SrCa3O4 (R-3m)

The starting structure is that of CaO (Fm-3m), with 1/4 of the Ca replaced by Sr in one ordered arrangement.

Method
The geometry is from PBEsol (Quantum ESPRESSO, 40 Ry cutoff) under symmetry constraints. Values from the machine-learned potential SevenNet-l3i5 follow a separate relaxation.

Computing times, on virtual CPUs of a shared server
Method | k-points | One run
PBEsol (Quantum ESPRESSO) | 9×9×9 | 2.1 min on 4 CPUs
SevenNet-l3i5 | n/a | under 1 s on 1 CPU
One run is the wall time to compute the 8-atom cell from scratch, at fixed geometry with those k-points, plus any analysis of its bands, orbitals and charges, which differs between methods.

Structure
The crystal is trigonal (R-3m). Its primitive cell in fractional coordinates:
a, b, c = 3.433, 3.433, 11.41 Å; α, β, γ = 98.65°, 98.65°, 60°
O 0.6263 0.6263 0.8788
O 0.8788 0.8788 0.6363
O 0.1212 0.1212 0.3637
O 0.3737 0.3737 0.1212
Ca 0 0 0
Ca 0.2525 0.2525 0.7576
Ca 0.7475 0.7475 0.2424
Sr 0.5 0.5 0.5

Sr has 6 O at 2.51 Å; Ca has 6 O at 2.40 to 2.41 Å.

Properties
Property | PBEsol | SevenNet-l3i5
Band gap (eV) | 3.35 | n/a
Formation energy (eV/atom) | −2.988 | −2.882
Volume per atom (Å³) | 14.33 | 15.02
Bulk modulus (GPa) | 109 | 96
Harmonic-mean electron mass (m_e) | 0.545 | n/a
Harmonic-mean hole mass (m_e) | 0.82 | n/a
Shear modulus (GPa) | 73 | 63
Highest TO phonon at Γ (cm⁻¹) | 514 | 476

In PBEsol the gap is indirect; the valence edge is mainly O p; the conduction edge is mainly Ca d and Sr d.

Stability
At 0 K, PBEsol finds no imaginary vibration at the zone centre.